Relaxed structures: KLaSn2O6

In KLaSn2O6, a fraction x of the Sn atoms was replaced by Zr. Every composition used one cell of 10 atoms with 2 of these sites, and the atoms and the lattice relaxed.

KLaZrSnO6 (I-4), unstable to distortion according to a learned potential, relaxed in PBEsol (Quantum ESPRESSO):
{"group": "I-4", "cell": {"a": 5.698, "c": 8.282}, "sites": [["K", "2b", 0, 0, 0.5], ["La", "2a", 0, 0, 0], ["O", "4f", 0, 0.5, 0.5004], ["O", "8g", 0.1906, 0.1919, 0.7724], ["Sn", "2d", 0, 0.5, 0.75], ["Zr", "2c", 0, 0.5, 0.25]]}
